Relaxed structures: Pb2F2ClBr

In Pb2F2ClBr, one Cl atom in 4 was replaced by O or S. All runs used one cell of 24 atoms, in which the atoms and the lattice relaxed.

O substituting for Cl in Pb2F2ClBr (P4mm), 1 in 4, spin-polarized, relaxed in PBE:
24
Lattice="0.0498 8.3169 -0.0437 -8.3169 -0.0498 0.0437 4.1408 4.1408 7.9097" pbc="T T T"
F -1.968 4.33 0.035
F -3.938 6.301 0.035
F -6.28 0.048 0.09
F -8.22 1.988 0.09
F -4.158 2.078 0.054
F -6.19 4.11 0.054
Pb -6.032 2.236 1.459
Pb -1.724 1.415 1.808
Pb -6.854 6.545 1.808
Pb -2.206 6.062 1.883
O -0.591 7.677 2.183
Cl 0.003 4.264 2.587
Cl -4.005 8.271 2.587
Cl -4.1 4.168 2.709
Br 2.094 10.362 4.935
Br -2.074 6.194 5.09
Br 2.033 6.328 5.061
Br -1.941 10.301 5.061
Pb -4.131 4.137 6.389
Pb 0.007 4.099 6.536
Pb -4.17 8.275 6.536
Pb 0.126 8.394 6.622
F 2.106 4.249 7.749
F -4.019 10.375 7.749

S substituting for Cl in Pb2F2ClBr (P4mm), 1 in 4, spin-polarized, relaxed in PBE:
{"group": "I4mm", "cell": {"a": 8.322, "c": 15.588}, "sites": [["Br", "8c", 0.246, 0.246, 0.3185], ["Cl", "2a", 0, 0, 0.6681], ["Cl", "4b", 0, 0.5, 0.166], ["F", "8d", 0, 0.2465, 0.9994], ["F", "8d", 0, 0.2529, 0.5019], ["Pb", "2a", 0, 0, 0.4161], ["Pb", "2a", 0, 0, 0.9041], ["Pb", "4b", 0, 0.5, 0.4098], ["Pb", "8c", 0.2473, 0.2473, 0.1052], ["S", "2a", 0, 0, 0.1601]]}
